Relaxed structures: ZnTiPt2

In ZnTiPt2, every Pt atom was replaced by Rh, Ag or Ir. Each began in the structure of ZnTiPt2, and the atoms and the lattice relaxed within its symmetry.

ZnTiPt2 (Fm-3m), unstable to distortion according to a learned potential, relaxed in r2SCAN (our DFT code):
{"group": "Fm-3m", "cell": {"a": 6.208}, "sites": [["Pt", "8c", 0.25, 0.25, 0.25], ["Ti", "4a", 0, 0, 0], ["Zn", "4b", 0, 0, 0.5]]}

ZnTiPt2 (Fm-3m), unstable to distortion according to a learned potential, relaxed in LDA (GPAW):
{"group": "Fm-3m", "cell": {"a": 6.121}, "sites": [["Pt", "8c", 0.25, 0.25, 0.25], ["Ti", "4a", 0, 0, 0], ["Zn", "4b", 0, 0, 0.5]]}

ZnTiPt2 (Fm-3m), unstable to distortion according to a learned potential, relaxed in r2SCAN+SOC (our DFT code):
{"group": "Fm-3m", "cell": {"a": 6.204}, "sites": [["Pt", "8c", 0.25, 0.25, 0.25], ["Ti", "4a", 0, 0, 0], ["Zn", "4b", 0, 0, 0.5]]}

ZnTiRh2 (Fm-3m), relaxed in r2SCAN (our DFT code):
{"group": "Fm-3m", "cell": {"a": 6.045}, "sites": [["Rh", "8c", 0.25, 0.25, 0.25], ["Ti", "4a", 0, 0, 0], ["Zn", "4b", 0, 0, 0.5]]}

ZnTiRh2 (Fm-3m), relaxed in PBE (ABINIT):
{"group": "Fm-3m", "cell": {"a": 6.101}, "sites": [["Rh", "8c", 0.25, 0.25, 0.25], ["Ti", "4a", 0, 0, 0], ["Zn", "4b", 0, 0, 0.5]]}

ZnTiRh2 (Fm-3m), relaxed in LDA (GPAW):
{"group": "Fm-3m", "cell": {"a": 5.971}, "sites": [["Rh", "8c", 0.25, 0.25, 0.25], ["Ti", "4a", 0, 0, 0], ["Zn", "4b", 0, 0, 0.5]]}

ZnTiRh2 (Fm-3m), relaxed in r2SCAN+SOC (our DFT code):
{"group": "Fm-3m", "cell": {"a": 6.045}, "sites": [["Rh", "8c", 0.25, 0.25, 0.25], ["Ti", "4a", 0, 0, 0], ["Zn", "4b", 0, 0, 0.5]]}

ZnTiAg2 (Fm-3m), relaxed in PBE (ABINIT):
{"group": "Fm-3m", "cell": {"a": 6.426}, "sites": [["Ag", "8c", 0.25, 0.25, 0.25], ["Ti", "4a", 0, 0, 0], ["Zn", "4b", 0, 0, 0.5]]}

ZnTiAg2 (Fm-3m), relaxed in LDA (GPAW):
{"group": "Fm-3m", "cell": {"a": 6.236}, "sites": [["Ag", "8c", 0.25, 0.25, 0.25], ["Ti", "4a", 0, 0, 0], ["Zn", "4b", 0, 0, 0.5]]}

ZnTiAg2 (Fm-3m), relaxed in r2SCAN+SOC (our DFT code):
{"group": "Fm-3m", "cell": {"a": 6.358}, "sites": [["Ag", "8c", 0.25, 0.25, 0.25], ["Ti", "4a", 0, 0, 0], ["Zn", "4b", 0, 0, 0.5]]}

ZnTiIr2 (Fm-3m), relaxed in r2SCAN (our DFT code):
{"group": "Fm-3m", "cell": {"a": 6.081}, "sites": [["Ir", "8c", 0.25, 0.25, 0.25], ["Ti", "4a", 0, 0, 0], ["Zn", "4b", 0, 0, 0.5]]}

ZnTiIr2 (Fm-3m), relaxed in LDA (GPAW):
{"group": "Fm-3m", "cell": {"a": 6.004}, "sites": [["Ir", "8c", 0.25, 0.25, 0.25], ["Ti", "4a", 0, 0, 0], ["Zn", "4b", 0, 0, 0.5]]}

ZnTiIr2 (Fm-3m), relaxed in r2SCAN+SOC (our DFT code):
{"group": "Fm-3m", "cell": {"a": 6.081}, "sites": [["Ir", "8c", 0.25, 0.25, 0.25], ["Ti", "4a", 0, 0, 0], ["Zn", "4b", 0, 0, 0.5]]}

ZnTiAg2 (Fm-3m), held on the lattice of ZnTiPt2, relaxed in r2SCAN (our DFT code):
{"group": "Fm-3m", "cell": {"a": 6.208}, "sites": [["Ag", "8c", 0.25, 0.25, 0.25], ["Ti", "4a", 0, 0, 0], ["Zn", "4b", 0, 0, 0.5]]}

ZnTiAg2 (Fm-3m), held on the lattice of ZnTiPt2, relaxed in PBE (ABINIT):
{"group": "Fm-3m", "cell": {"a": 6.259}, "sites": [["Ag", "8c", 0.25, 0.25, 0.25], ["Ti", "4a", 0, 0, 0], ["Zn", "4b", 0, 0, 0.5]]}

ZnTiAg2 (Fm-3m), held on the lattice of ZnTiPt2, relaxed in LDA (GPAW):
{"group": "Fm-3m", "cell": {"a": 6.121}, "sites": [["Ag", "8c", 0.25, 0.25, 0.25], ["Ti", "4a", 0, 0, 0], ["Zn", "4b", 0, 0, 0.5]]}

ZnTiAg2 (Fm-3m), held on the lattice of ZnTiPt2, relaxed in r2SCAN+SOC (our DFT code):
{"group": "Fm-3m", "cell": {"a": 6.204}, "sites": [["Ag", "8c", 0.25, 0.25, 0.25], ["Ti", "4a", 0, 0, 0], ["Zn", "4b", 0, 0, 0.5]]}
